Relaxed structures: InGaAl2O6

Biaxial strain was applied to InGaAl2O6 in the (0001) plane. Positive strain is tensile. The atoms and the rest of the lattice relaxed, so that the only stress is the imposed one.

InGaAl2O6 (R3), -1.5% biaxial strain in the (0001) plane, relaxed in PBEsol (VASP):
{"group": "R3", "cell": {"a": 4.933, "c": 13.706}, "sites": [["Al", "3a", 0, 0, 0.1542], ["Al", "3a", 0, 0, 0.8472], ["Ga", "3a", 0, 0, 0.6407], ["In", "3a", 0, 0, 0.3648], ["O", "9b", 0.0204, 0.3976, 0.4207], ["O", "9b", 0.0222, 0.6701, 0.9103]]}

InGaAl2O6 (R3), -0.75% biaxial strain in the (0001) plane, relaxed in PBEsol (VASP):
{"group": "R3", "cell": {"a": 4.97, "c": 13.633}, "sites": [["Al", "3a", 0, 0, 0.1524], ["Al", "3a", 0, 0, 0.8464], ["Ga", "3a", 0, 0, 0.3597], ["In", "3a", 0, 0, 0.6346], ["O", "9b", 0.0031, 0.689, 0.7563], ["O", "9b", 0.0641, 0.3544, 0.9127]]}

InGaAl2O6 (R3), +0.75% biaxial strain in the (0001) plane, relaxed in PBEsol (VASP):
{"group": "R3", "cell": {"a": 5.045, "c": 13.493}, "sites": [["Al", "3a", 0, 0, 0.1518], ["Al", "3a", 0, 0, 0.8474], ["Ga", "3a", 0, 0, 0.3605], ["In", "3a", 0, 0, 0.6336], ["O", "9b", 0.0023, 0.6892, 0.7562], ["O", "9b", 0.0637, 0.3555, 0.9127]]}

InGaAl2O6 (R3), +1.5% biaxial strain in the (0001) plane, relaxed in PBEsol (VASP):
{"group": "R3", "cell": {"a": 5.083, "c": 13.426}, "sites": [["Al", "3a", 0, 0, 0.1515], ["Al", "3a", 0, 0, 0.8479], ["Ga", "3a", 0, 0, 0.3608], ["In", "3a", 0, 0, 0.6331], ["O", "9b", 0.0019, 0.6892, 0.7562], ["O", "9b", 0.0634, 0.356, 0.9127]]}

InGaAl2O6 (R3), +1.5% biaxial strain in the (0001) plane, other dimensions held, relaxed in PBEsol (VASP):
{"group": "R3", "cell": {"a": 5.083, "c": 13.562}, "sites": [["Al", "3a", 0, 0, 0.1521], ["Al", "3a", 0, 0, 0.8477], ["Ga", "3a", 0, 0, 0.3609], ["In", "3a", 0, 0, 0.6339], ["O", "9b", 0.0022, 0.6893, 0.7561], ["O", "9b", 0.063, 0.3559, 0.9124]]}
